Relaxed structures: MgGeP2

The amount of Se in MgGeP2 was varied, by putting it in place of one Ge atom in cells of 32 and 16 atoms. In each cell the atoms and the lattice relaxed.

Se substituting for Ge in MgGeP2 (I-42d), 12.5% Se, relaxed in HSE06 (our DFT code):
{"group": "I-4", "cell": {"a": 8.161, "c": 21.482}, "sites": [["Ge", "2a", 0, 0, 0], ["Ge", "2c", 0, 0.5, 0.25], ["Ge", "2d", 0, 0.5, 0.75], ["Ge", "8g", 0.2439, 0.2462, 0.8733], ["Mg", "4e", 0, 0, 0.2541], ["Mg", "4f", 0, 0.5, 0.0015], ["Mg", "8g", 0.2472, 0.2495, 0.1266], ["P", "8g", 0.0125, 0.2614, 0.8097], ["P", "8g", 0.015, 0.7666, 0.0627], ["P", "8g", 0.0164, 0.7504, 0.5675], ["P", "8g", 0.0178, 0.2681, 0.3133], ["Se", "2b", 0, 0, 0.5]]}

Se substituting for Ge in MgGeP2 (I-42d), 12.5% Se, relaxed in PBEsol (VASP):
{"group": "I-4", "cell": {"a": 8.167, "c": 21.328}, "sites": [["Ge", "2a", 0, 0, 0], ["Ge", "2c", 0, 0.5, 0.25], ["Ge", "2d", 0, 0.5, 0.75], ["Ge", "8g", 0.2436, 0.2463, 0.8733], ["Mg", "4e", 0, 0, 0.2544], ["Mg", "4f", 0, 0.5, 0.0019], ["Mg", "8g", 0.2473, 0.2494, 0.1266], ["P", "8g", 0.0122, 0.261, 0.8096], ["P", "8g", 0.0148, 0.7667, 0.0628], ["P", "8g", 0.0162, 0.7498, 0.5674], ["P", "8g", 0.0177, 0.2681, 0.3135], ["Se", "2b", 0, 0, 0.5]]}

Se substituting for Ge in MgGeP2 (I-42d), 12.5% Se, relaxed in r2SCAN (our DFT code):
{"group": "I-4", "cell": {"a": 8.167, "c": 21.498}, "sites": [["Ge", "2a", 0, 0, 0], ["Ge", "2c", 0, 0.5, 0.25], ["Ge", "2d", 0, 0.5, 0.75], ["Ge", "8g", 0.2436, 0.246, 0.8732], ["Mg", "4e", 0, 0, 0.2543], ["Mg", "4f", 0, 0.5, 0.0015], ["Mg", "8g", 0.247, 0.2495, 0.1267], ["P", "8g", 0.0123, 0.261, 0.8095], ["P", "8g", 0.015, 0.7666, 0.0627], ["P", "8g", 0.0164, 0.749, 0.5679], ["P", "8g", 0.0179, 0.2681, 0.3134], ["Se", "2b", 0, 0, 0.5]]}

Se substituting for Ge in MgGeP2 (I-42d), 25% Se, relaxed in HSE06 (our DFT code):
16
Lattice="-2.8951 2.8835 5.4297 2.8951 -2.8835 5.4297 5.7941 5.7706 0" pbc="T T T"
Se 2.896 0.001 2.716
Mg 5.793 2.886 2.775
P 4.321 4.494 4.047
P 1.329 1.334 4.167
Mg 2.918 2.869 5.423
Mg 8.669 2.904 5.423
Ge 0.076 5.786 5.433
Ge 5.72 5.753 5.433
P 1.389 4.398 6.744
P 4.407 7.141 6.744
P 4.551 1.432 6.767
P 7.035 4.341 6.767
Mg 2.896 0.001 8.096
Ge 5.793 2.886 8.125
P 4.37 4.162 9.477
P 1.568 1.551 9.597

Se substituting for Ge in MgGeP2 (I-42d), 25% Se, relaxed in PBEsol (VASP):
16
Lattice="-2.9011 2.8851 5.3844 2.9011 -2.8851 5.3844 5.8003 5.7682 0" pbc="T T T"
Se 2.901 -0.001 2.7
Mg 5.801 2.884 2.78
P 4.315 4.495 4.017
P 1.317 1.343 4.127
Mg 2.887 -2.863 5.376
Mg 2.915 2.862 5.376
Ge 0.084 5.776 5.389
Ge 5.715 5.761 5.389
P 4.561 1.428 6.696
P 7.041 4.34 6.696
P 1.399 4.394 6.703
P 4.4 7.143 6.703
Mg 2.901 -0.001 8.006
Ge 5.801 2.884 8.049
P 4.386 4.158 9.401
P 1.584 1.541 9.511

Se substituting for Ge in MgGeP2 (I-42d), 25% Se, relaxed in r2SCAN (our DFT code):
16
Lattice="-2.8983 2.8851 5.4372 2.8983 -2.8851 5.4372 5.8006 5.7741 0" pbc="T T T"
Mg 5.8 2.888 2.784
P 4.324 4.495 4.051
P 1.319 1.343 4.183
Mg 2.923 2.868 5.429
Mg 8.676 2.908 5.429
Ge 0.082 5.789 5.441
Ge 5.721 5.757 5.441
P 1.402 4.407 6.749
P 4.4 7.139 6.749
P 4.557 1.431 6.775
P 7.042 4.345 6.775
Mg 2.899 0.001 8.105
Ge 5.8 2.888 8.134
Se 0.001 2.886 8.154
P 4.377 4.167 9.488
P 1.581 1.544 9.62
